Ba4Pd8P3NSb4 (I4mm)

This crystal was built from BaPd2PAs (P4mm; itself made from BaPd2As2 by substitution) by replacing As by Sb, then replacing 25% of the P by N in an ordered pattern.

Method
Structure relaxed by PBEsol in the program VASP. Relaxed separately: the machine-learned potential PET-OMat-S.

Computing times, on virtual CPUs of a shared server
Method | k-points | One run
PBEsol (VASP) | 5×5×5 | 2.9 min on 6 CPUs
PET-OMat-S | n/a | under 1 s on 1 CPU
One run is the wall time to compute the 20-atom cell from scratch, at fixed geometry with those k-points, plus any analysis of its bands, orbitals and charges, which differs between methods.

The density of states is a broadened average over interpolated bands, and can be 20% or more from the value at the Fermi level itself. The orbitals' densities at the program's own Fermi level add up to more than the PBEsol density of states. Two such values in three are over 10% too low, and some by half. The formation energy's elemental references include orthorhombic P.

Properties
Property | Method and value
Formation energy (eV/atom) | PBEsol gives −0.599, PET-OMat-S gives −0.581
Volume per atom (Å³) | PBEsol gives 22.07, PET-OMat-S gives 23.21
Density of states within 0.4 eV of E_F (states/eV per atom) | PBEsol gives 0.43

It has no band gap in PBEsol.

Stability
At 0 K, PET-OMat-S finds a vibration that is very soft or unstable.

Structure
data_Ba4Pd8P3NSb4
_symmetry_space_group_name_H-M 'I4mm'
_symmetry_Int_Tables_number 107
_cell_length_a 8.586
_cell_length_b 8.586
_cell_length_c 11.977
_cell_angle_alpha 90
_cell_angle_beta 90
_cell_angle_gamma 90
loop_
_atom_site_label
_atom_site_fract_x
_atom_site_fract_y
_atom_site_fract_z
N1 0 0 0.9248
P1 0 0 0.3879
P2 0 0.5 0.3925
Sb1 0 0 0.1204
Sb2 0 0 0.6185
Sb3 0 0.5 0.1181
Pd1 0 0.2468 0.9836
Pd2 0 0.2488 0.4817
Ba1 0.255 0.255 0.2665